Relaxed structures: Ru2CSi

Films of Ru2CSi with (100) faces were cut to different thicknesses. Each has the bulk's composition, and bare surfaces. Indices refer to the conventional cell of the ordered crystal (P21). The in-plane lattice was held at the bulk's, and all atoms relaxed.

The (100) surface of Ru2CSi (P21), 4.4 Å film, relaxed in PBEsol (VASP):
8
Lattice="4.5977 0 0 0 4.699 0 0 0 16.479" pbc="T T F"
Ru 1.386 0.716 6.784
C 1.165 2.654 6.984
Si 3.703 0.688 7.443
Ru 2.941 3.083 7.612
Ru 0.642 2.282 8.867
Si 1.404 4.677 9.036
C 3.464 2.711 9.495
Ru 3.685 4.648 9.695

The (100) surface of Ru2CSi (P21), 8.8 Å film, relaxed in PBEsol (VASP):
16
Lattice="4.5977 0 0 0 4.699 0 0 0 20.8742" pbc="T T F"
Ru 1.524 0.921 6.719
C 1.055 2.763 6.947
Si 3.797 0.641 7.346
Ru 2.749 3.21 7.784
Ru 0.368 2.225 8.744
Si 1.605 0.135 8.976
C 3.171 2.652 9.685
Ru 4.121 4.45 9.981
Ru 1.823 1.58 10.894
C 0.872 3.379 11.189
Si 3.903 1.196 11.898
Ru 2.667 3.805 12.13
Ru 0.45 2.82 13.091
Si 1.498 0.69 13.528
C 3.354 3.267 13.927
Ru 3.823 0.41 14.155

The (100) surface of Ru2CSi (P21), 13.2 Å film, relaxed in PBEsol (VASP):
24
Lattice="4.5977 0 0 0 4.699 0 0 0 25.2694" pbc="T T F"
Ru 1.521 0.929 6.72
C 1.048 2.77 6.943
Si 3.793 0.648 7.354
Ru 2.739 3.219 7.782
Ru 0.363 2.241 8.738
Si 1.594 0.146 8.986
C 3.159 2.679 9.685
Ru 4.1 4.459 9.973
Ru 1.826 1.622 10.892
C 0.862 3.425 11.222
Si 3.928 1.21 11.856
Ru 2.654 3.872 12.174
Ru 0.356 2.824 13.096
Si 1.629 0.787 13.414
C 3.161 3.271 14.047
Ru 4.125 0.375 14.377
Ru 1.802 2.238 15.296
C 0.86 4.017 15.584
Si 3.893 1.852 16.284
Ru 2.662 4.455 16.531
Ru 0.44 3.477 17.488
Si 1.494 1.349 17.915
C 3.347 3.926 18.326
Ru 3.82 1.069 18.549
